Relaxed structures: WMo2VS8

Shear strain was applied to WMo2VS8 between [001] and [010]. The strain is the decrease of the right angle between them, in hundredths of a radian. Indices refer to the conventional cell of the ordered crystal (Imm2). On the hexagonal axes of the simpler crystal in which V and W aren't told apart, [001] is of the type <10-10> and [010] is of the type <0001>. Only the atoms relaxed in the strained cells.

WMo2VS8 (Imm2), +0.75% shear strain between [001] and [010], relaxed in r2SCAN+D3(BJ):
{"group": "Cm", "cell": {"a": 24.92, "b": 3.168, "c": 5.495, "beta": 102.31}, "sites": [["Mo", "2a", 0.2499, 0.5, 0.0839], ["Mo", "2a", 0.2501, 0, 0.584], ["S", "2a", 0.0616, 0, 0.3858], ["S", "2a", 0.062, 0.5, 0.8989], ["S", "2a", 0.1862, 0, 0.8552], ["S", "2a", 0.1863, 0.5, 0.3559], ["S", "2a", 0.3137, 0, 0.9792], ["S", "2a", 0.3138, 0.5, 0.4787], ["S", "2a", 0.438, 0, 0.7788], ["S", "2a", 0.4384, 0.5, 0.2665], ["V", "2a", 0.5, 0, 0.1714], ["W", "2a", 0, 0, 0.6617]]}

WMo2VS8 (Imm2), +0.75% shear strain between [001] and [010], relaxed in PBE+D3(BJ):
{"group": "Cm", "cell": {"a": 24.377, "b": 3.149, "c": 5.46, "beta": 102.51}, "sites": [["Mo", "2a", 0.2499, 0.5, 0.4159], ["Mo", "2a", 0.2501, 0, 0.916], ["S", "2a", 0.0634, 0, 0.7358], ["S", "2a", 0.0642, 0.5, 0.2228], ["S", "2a", 0.1842, 0, 0.5194], ["S", "2a", 0.1844, 0.5, 0.0187], ["S", "2a", 0.3156, 0, 0.6459], ["S", "2a", 0.3158, 0.5, 0.1468], ["S", "2a", 0.4358, 0, 0.0983], ["S", "2a", 0.4366, 0.5, 0.6129], ["V", "2a", 0, 0.5, 0.8305], ["W", "2a", 0.5, 0.5, 0.3369]]}

WMo2VS8 (Imm2), +1.5% shear strain between [001] and [010], relaxed in r2SCAN+D3(BJ):
{"group": "Cm", "cell": {"a": 24.88, "b": 3.168, "c": 5.495, "beta": 101.9}, "sites": [["Mo", "2a", 0.2499, 0.5, 0.0844], ["Mo", "2a", 0.2501, 0, 0.5845], ["S", "2a", 0.0616, 0, 0.3833], ["S", "2a", 0.062, 0.5, 0.8965], ["S", "2a", 0.1862, 0, 0.8577], ["S", "2a", 0.1863, 0.5, 0.3584], ["S", "2a", 0.3137, 0, 0.9776], ["S", "2a", 0.3138, 0.5, 0.4772], ["S", "2a", 0.438, 0, 0.7802], ["S", "2a", 0.4384, 0.5, 0.268], ["V", "2a", 0.5, 0, 0.1709], ["W", "2a", 0, 0, 0.6612]]}

WMo2VS8 (Imm2), +1.5% shear strain between [001] and [010], relaxed in PBE+D3(BJ):
{"group": "Cm", "cell": {"a": 24.338, "b": 3.149, "c": 5.46, "beta": 102.1}, "sites": [["Mo", "2a", 0.2499, 0.5, 0.4155], ["Mo", "2a", 0.2501, 0, 0.9156], ["S", "2a", 0.0634, 0, 0.7343], ["S", "2a", 0.0642, 0.5, 0.2213], ["S", "2a", 0.1842, 0, 0.521], ["S", "2a", 0.1844, 0.5, 0.0204], ["S", "2a", 0.3156, 0, 0.6434], ["S", "2a", 0.3157, 0.5, 0.1443], ["S", "2a", 0.4358, 0, 0.1007], ["S", "2a", 0.4366, 0.5, 0.6153], ["V", "2a", 0, 0.5, 0.8309], ["W", "2a", 0.5, 0.5, 0.3373]]}

WMo2VS8 (Imm2), +2.25% shear strain between [001] and [010], relaxed in r2SCAN+D3(BJ):
{"group": "Cm", "cell": {"a": 24.841, "b": 3.168, "c": 5.495, "beta": 101.49}, "sites": [["Mo", "2a", 0.2499, 0.5, 0.0853], ["Mo", "2a", 0.2501, 0, 0.5854], ["S", "2a", 0.0616, 0, 0.3805], ["S", "2a", 0.062, 0.5, 0.8937], ["S", "2a", 0.1862, 0, 0.8607], ["S", "2a", 0.1863, 0.5, 0.3613], ["S", "2a", 0.3137, 0, 0.9765], ["S", "2a", 0.3138, 0.5, 0.476], ["S", "2a", 0.438, 0, 0.7812], ["S", "2a", 0.4384, 0.5, 0.2691], ["V", "2a", 0.5, 0, 0.17], ["W", "2a", 0, 0, 0.6604]]}

WMo2VS8 (Imm2), +2.25% shear strain between [001] and [010], relaxed in PBE+D3(BJ):
{"group": "Cm", "cell": {"a": 24.298, "b": 3.149, "c": 5.46, "beta": 101.69}, "sites": [["Mo", "2a", 0.2499, 0.5, 0.4144], ["Mo", "2a", 0.2501, 0, 0.9145], ["S", "2a", 0.0634, 0, 0.7333], ["S", "2a", 0.0642, 0.5, 0.2205], ["S", "2a", 0.1842, 0, 0.522], ["S", "2a", 0.1844, 0.5, 0.0213], ["S", "2a", 0.3156, 0, 0.6403], ["S", "2a", 0.3157, 0.5, 0.1412], ["S", "2a", 0.4358, 0, 0.1037], ["S", "2a", 0.4366, 0.5, 0.6184], ["V", "2a", 0, 0.5, 0.8321], ["W", "2a", 0.5, 0.5, 0.3383]]}
